Crystal record: In5GaAl4P10 (Pm)

This crystal was built from Ga3Al2P5 (R3m; itself made from GaP by substitution) by replacing 83.3% of the Ga by In in an ordered pattern.

VASP relaxed the cell in PBEsol, with PBE PAW potentials (Al, P, Ga_d, In_d), a 450 eV cutoff, Gaussian smearing of 0.02 eV. That geometry also served for the hybrid HSE06@PBE (GPAW).

Computing times, on virtual CPUs of a shared server
Method | k-points | One run
PBEsol (VASP) | 5×3×1 | not given
TPSS (VASP) | 5×3×1 | not given
HSE06@PBE (GPAW) | 3×2×1 | 1.7 min on 4 CPUs
One run is the wall time to compute the 20-atom cell from scratch, at fixed geometry with those k-points, plus any analysis of its bands, orbitals and charges, which differs between methods.

The HSE06@PBE k-mesh misses a band edge, which was reached by a step of 0.52 eV along the PBEsol bands. The formation energy's elemental references include orthorhombic P.

The crystal is monoclinic (Pm). Its primitive cell in POSCAR format:
In5GaAl4P10
1.0
2.007 -3.4762 0
-6.0091 -3.4694 0.0024
-1.9981 -1.1536 -16.3632
Al P In Ga
4 10 5 1
Direct
0 0.5988 0.2068
0.5 0.0975 0.204
0.5 0.7017 0.3959
0 0.2014 0.3926
0.5 0.4474 0.1633
0 0.9449 0.1603
0 0.5504 0.3517
0.5 0.0488 0.3491
0.5 0.6541 0.5402
0 0.1535 0.5358
0.5 0.2353 0.7481
0 0.7643 0.7522
0 0.3498 0.9537
0.5 0.8519 0.944
0.5 0.5019 0.0078
0 0.9948 0.0044
0.5 0.2989 0.5936
0 0.8037 0.597
0 0.4004 0.8001
0.5 0.9006 0.7995

Method | Band gap (eV) | Formation energy (eV/atom) | Volume per atom (Å³)
PBEsol | 1.18 | −0.342 | 22.79
HSE06@PBE | 1.97 | n/a | n/a

In PBEsol the valence edge is mainly P p. The tight-binding model GFN1-xTB has no result, as it failed a test of convergence.

At 0 K, the machine-learned potential MACE-MPA-0+D3(BJ) finds no imaginary vibration in a supercell of 80 atoms. Its PBEsol energy of mixing from Ga3Al2P5 and In3Al2P5 in the Cm structure is +4 meV/atom.